Relaxed structures: Nb4WCr3N4

One point defect at a time was put into Nb4WCr3N4: Cr vacancy (site 3 of 3); Nb vacancy (site 2 of 4). The perfect cell has 48 atoms. Its lattice was held, and the atoms relaxed.

Nb4WCr3N4 (P4mm), relaxed in r2SCAN:
{"group": "P4mm", "cell": {"a": 3.029, "c": 14.966}, "sites": [["Cr", "1a", 0, 0, 0.7073], ["Cr", "1b", 0.5, 0.5, 0.3009], ["Cr", "1b", 0.5, 0.5, 0.7912], ["N", "1a", 0, 0, 0.0619], ["N", "1a", 0, 0, 0.5716], ["N", "1b", 0.5, 0.5, 0.4367], ["N", "1b", 0.5, 0.5, 0.9271], ["Nb", "1a", 0, 0, 0.4168], ["Nb", "1a", 0, 0, 0.9069], ["Nb", "1b", 0.5, 0.5, 0.0811], ["Nb", "1b", 0.5, 0.5, 0.5913], ["W", "1a", 0, 0, 0.2073]]}

Nb4WCr3N4 (P4mm), relaxed in PBEsol:
{"group": "P4mm", "cell": {"a": 3.018, "c": 14.8}, "sites": [["Cr", "1a", 0, 0, 0.7071], ["Cr", "1b", 0.5, 0.5, 0.3014], ["Cr", "1b", 0.5, 0.5, 0.7912], ["N", "1a", 0, 0, 0.0621], ["N", "1a", 0, 0, 0.5725], ["N", "1b", 0.5, 0.5, 0.436], ["N", "1b", 0.5, 0.5, 0.9261], ["Nb", "1a", 0, 0, 0.4189], ["Nb", "1a", 0, 0, 0.9085], ["Nb", "1b", 0.5, 0.5, 0.0793], ["Nb", "1b", 0.5, 0.5, 0.5895], ["W", "1a", 0, 0, 0.2073]]}

Nb4WCr3N4 (P4mm), relaxed in r2SCAN+rVV10:
{"group": "P4mm", "cell": {"a": 3.024, "c": 14.926}, "sites": [["Cr", "1a", 0, 0, 0.7073], ["Cr", "1b", 0.5, 0.5, 0.301], ["Cr", "1b", 0.5, 0.5, 0.7912], ["N", "1a", 0, 0, 0.0617], ["N", "1a", 0, 0, 0.5714], ["N", "1b", 0.5, 0.5, 0.4369], ["N", "1b", 0.5, 0.5, 0.9272], ["Nb", "1a", 0, 0, 0.4168], ["Nb", "1a", 0, 0, 0.907], ["Nb", "1b", 0.5, 0.5, 0.081], ["Nb", "1b", 0.5, 0.5, 0.5912], ["W", "1a", 0, 0, 0.2073]]}

A neutral Cr vacancy (site 3 of 3) in Nb4WCr3N4 (P4mm), 48-atom cell, relaxed in r2SCAN:
{"group": "I4mm", "cell": {"a": 6.058, "c": 29.933}, "sites": [["Cr", "2a", 0, 0, 0.0996], ["Cr", "2a", 0, 0, 0.5994], ["Cr", "2a", 0, 0, 0.8545], ["Cr", "4b", 0, 0.5, 0.0995], ["Cr", "4b", 0, 0.5, 0.3556], ["Cr", "8c", 0.247, 0.247, 0.8953], ["N", "2a", 0, 0, 0.0318], ["N", "2a", 0, 0, 0.285], ["N", "2a", 0, 0, 0.5312], ["N", "2a", 0, 0, 0.7861], ["N", "4b", 0, 0.5, 0.0316], ["N", "4b", 0, 0.5, 0.2877], ["N", "8c", 0.2492, 0.2492, 0.4638], ["N", "8c", 0.2498, 0.2498, 0.7191], ["Nb", "2a", 0, 0, 0.21], ["Nb", "2a", 0, 0, 0.4526], ["Nb", "2a", 0, 0, 0.7099], ["Nb", "2a", 0, 0, 0.9542], ["Nb", "4b", 0, 0.5, 0.2098], ["Nb", "4b", 0, 0.5, 0.4539], ["Nb", "8c", 0.2479, 0.2479, 0.2983], ["Nb", "8c", 0.2498, 0.2498, 0.5412], ["W", "8c", 0.2499, 0.2499, 0.6462]]}

A neutral Cr vacancy (site 3 of 3) in Nb4WCr3N4 (P4mm), 48-atom cell, relaxed in PBEsol:
{"group": "I4mm", "cell": {"a": 6.037, "c": 29.6}, "sites": [["Cr", "2a", 0, 0, 0.0994], ["Cr", "2a", 0, 0, 0.5991], ["Cr", "2a", 0, 0, 0.8546], ["Cr", "4b", 0, 0.5, 0.0993], ["Cr", "4b", 0, 0.5, 0.3555], ["Cr", "8c", 0.2482, 0.2482, 0.8954], ["N", "2a", 0, 0, 0.0319], ["N", "2a", 0, 0, 0.2856], ["N", "2a", 0, 0, 0.5313], ["N", "2a", 0, 0, 0.7867], ["N", "4b", 0, 0.5, 0.0318], ["N", "4b", 0, 0.5, 0.288], ["N", "8c", 0.2495, 0.2495, 0.4632], ["N", "8c", 0.25, 0.25, 0.2192], ["Nb", "2a", 0, 0, 0.2106], ["Nb", "2a", 0, 0, 0.4539], ["Nb", "2a", 0, 0, 0.711], ["Nb", "2a", 0, 0, 0.9547], ["Nb", "4b", 0, 0.5, 0.2107], ["Nb", "4b", 0, 0.5, 0.4547], ["Nb", "8c", 0.247, 0.247, 0.2975], ["Nb", "8c", 0.25, 0.25, 0.0401], ["W", "8c", 0.2498, 0.2498, 0.6463]]}

A neutral Cr vacancy (site 3 of 3) in Nb4WCr3N4 (P4mm), 48-atom cell, relaxed in r2SCAN+rVV10:
{"group": "I4mm", "cell": {"a": 6.047, "c": 29.852}, "sites": [["Cr", "2a", 0, 0, 0.0996], ["Cr", "2a", 0, 0, 0.5994], ["Cr", "2a", 0, 0, 0.8545], ["Cr", "4b", 0, 0.5, 0.0995], ["Cr", "4b", 0, 0.5, 0.3556], ["Cr", "8c", 0.2472, 0.2472, 0.8953], ["N", "2a", 0, 0, 0.0316], ["N", "2a", 0, 0, 0.2851], ["N", "2a", 0, 0, 0.531], ["N", "2a", 0, 0, 0.786], ["N", "4b", 0, 0.5, 0.0315], ["N", "4b", 0, 0.5, 0.2876], ["N", "8c", 0.2492, 0.2492, 0.4638], ["N", "8c", 0.2498, 0.2498, 0.7192], ["Nb", "2a", 0, 0, 0.2101], ["Nb", "2a", 0, 0, 0.4526], ["Nb", "2a", 0, 0, 0.71], ["Nb", "2a", 0, 0, 0.9542], ["Nb", "4b", 0, 0.5, 0.2099], ["Nb", "4b", 0, 0.5, 0.454], ["Nb", "8c", 0.2479, 0.2479, 0.2983], ["Nb", "8c", 0.2498, 0.2498, 0.5411], ["W", "8c", 0.2499, 0.2499, 0.6462]]}

A neutral Nb vacancy (site 2 of 4) in Nb4WCr3N4 (P4mm), 48-atom cell, relaxed in r2SCAN:
{"group": "I4mm", "cell": {"a": 6.058, "c": 29.933}, "sites": [["Cr", "2a", 0, 0, 0.1453], ["Cr", "2a", 0, 0, 0.6468], ["Cr", "4b", 0, 0.5, 0.1468], ["Cr", "8c", 0.2487, 0.2487, 0.3488], ["Cr", "8c", 0.2494, 0.2494, 0.6052], ["N", "2a", 0, 0, 0.2116], ["N", "2a", 0, 0, 0.4681], ["N", "2a", 0, 0, 0.714], ["N", "2a", 0, 0, 0.9686], ["N", "4b", 0, 0.5, 0.2144], ["N", "4b", 0, 0.5, 0.4685], ["N", "8c", 0.2437, 0.2437, 0.7819], ["N", "8c", 0.25, 0.25, 0.5366], ["Nb", "2a", 0, 0, 0.0467], ["Nb", "2a", 0, 0, 0.5467], ["Nb", "2a", 0, 0, 0.7933], ["Nb", "4b", 0, 0.5, 0.0469], ["Nb", "4b", 0, 0.5, 0.2908], ["Nb", "8c", 0.2465, 0.2465, 0.2074], ["Nb", "8c", 0.2494, 0.2494, 0.9586], ["W", "2a", 0, 0, 0.3949], ["W", "2a", 0, 0, 0.895], ["W", "4b", 0, 0.5, 0.395]]}

A neutral Nb vacancy (site 2 of 4) in Nb4WCr3N4 (P4mm), 48-atom cell, relaxed in PBEsol:
{"group": "I4mm", "cell": {"a": 6.037, "c": 29.6}, "sites": [["Cr", "2a", 0, 0, 0.1454], ["Cr", "2a", 0, 0, 0.6469], ["Cr", "4b", 0, 0.5, 0.1468], ["Cr", "8c", 0.2485, 0.2485, 0.3486], ["Cr", "8c", 0.2493, 0.2493, 0.605], ["N", "2a", 0, 0, 0.2116], ["N", "2a", 0, 0, 0.4682], ["N", "2a", 0, 0, 0.714], ["N", "2a", 0, 0, 0.9685], ["N", "4b", 0, 0.5, 0.2139], ["N", "4b", 0, 0.5, 0.4684], ["N", "8c", 0.2466, 0.2466, 0.7822], ["N", "8c", 0.2499, 0.2499, 0.537], ["Nb", "2a", 0, 0, 0.0457], ["Nb", "2a", 0, 0, 0.5458], ["Nb", "2a", 0, 0, 0.7922], ["Nb", "4b", 0, 0.5, 0.0459], ["Nb", "4b", 0, 0.5, 0.2897], ["Nb", "8c", 0.2463, 0.2463, 0.2081], ["Nb", "8c", 0.2495, 0.2495, 0.9595], ["W", "2a", 0, 0, 0.3951], ["W", "2a", 0, 0, 0.895], ["W", "4b", 0, 0.5, 0.395]]}

A neutral Nb vacancy (site 2 of 4) in Nb4WCr3N4 (P4mm), 48-atom cell, relaxed in r2SCAN+rVV10:
{"group": "I4mm", "cell": {"a": 6.047, "c": 29.852}, "sites": [["Cr", "2a", 0, 0, 0.1454], ["Cr", "2a", 0, 0, 0.6468], ["Cr", "4b", 0, 0.5, 0.1468], ["Cr", "8c", 0.2486, 0.2486, 0.3488], ["Cr", "8c", 0.2494, 0.2494, 0.6051], ["N", "2a", 0, 0, 0.2118], ["N", "2a", 0, 0, 0.4682], ["N", "2a", 0, 0, 0.7141], ["N", "2a", 0, 0, 0.9688], ["N", "4b", 0, 0.5, 0.2144], ["N", "4b", 0, 0.5, 0.4686], ["N", "8c", 0.2442, 0.2442, 0.7818], ["N", "8c", 0.25, 0.25, 0.5365], ["Nb", "2a", 0, 0, 0.0466], ["Nb", "2a", 0, 0, 0.5467], ["Nb", "2a", 0, 0, 0.7932], ["Nb", "4b", 0, 0.5, 0.0468], ["Nb", "4b", 0, 0.5, 0.2907], ["Nb", "8c", 0.2465, 0.2465, 0.2074], ["Nb", "8c", 0.2494, 0.2494, 0.9586], ["W", "2a", 0, 0, 0.3949], ["W", "2a", 0, 0, 0.8951], ["W", "4b", 0, 0.5, 0.395]]}
